Relaxed structures: CoMnP2

Films of CoMnP2 with (010) faces were cut to different thicknesses. Each has the bulk's composition, and bare surfaces. Indices refer to the conventional cell of the ordered crystal (Pmn21). The in-plane lattice was held at the bulk's, and all atoms relaxed.

The (010) surface of CoMnP2 (Pmn21), 5.1 Å film, relaxed in PBEsol (VASP) (doubtful):
8
Lattice="5.7362 0 0 0 3.0103 0 0 0 17.4772" pbc="T T F"
P 0.388 1.505 6.583
Mn 4.051 1.505 7.433
Co 1.694 0 7.504
P 5.339 0 8.411
P 2.471 1.505 9.066
Mn 1.183 0 10.045
Co 4.562 1.505 9.973
P 3.256 0 10.894

The (010) surface of CoMnP2 (Pmn21), 10.2 Å film, relaxed in PBEsol (VASP) (doubtful):
16
Lattice="5.7362 0 0 0 3.0103 0 0 0 22.5892" pbc="T T F"
P 0.395 1.505 6.614
Co 1.738 0 7.49
Mn 4.068 1.505 7.451
P 5.341 0 8.401
P 2.482 1.505 9.009
Mn 1.13 0 10.032
Co 4.556 1.505 10.007
P 3.235 0 10.981
P 0.367 1.505 11.608
Co 1.688 0 12.582
Mn 3.998 1.505 12.557
P 5.35 0 13.58
P 2.473 1.505 14.188
Mn 1.2 0 15.138
Co 4.607 1.505 15.099
P 3.263 0 15.975

The (010) surface of CoMnP2 (Pmn21), 15.3 Å film, relaxed in PBEsol (VASP) (doubtful):
24
Lattice="5.7362 0 0 0 3.0103 0 0 0 27.7011" pbc="T T F"
P 0.4 1.505 6.611
Mn 4.072 1.505 7.448
Co 1.741 0 7.49
P 5.345 0 8.398
P 2.487 1.505 9.008
Mn 1.134 0 10.032
Co 4.561 1.505 10.006
P 3.243 0 10.973
P 0.374 1.505 11.603
Co 1.703 0 12.575
Mn 4.015 1.505 12.557
P 5.341 0 13.567
P 2.472 1.505 14.134
Mn 1.147 0 15.144
Co 4.571 1.505 15.126
P 3.242 0 16.098
P 0.375 1.505 16.728
Co 1.693 0 17.695
Mn 4.002 1.505 17.669
P 5.356 0 18.693
P 2.477 1.505 19.303
Co 4.609 1.505 20.211
Mn 1.204 0 20.253
P 3.268 0 21.09
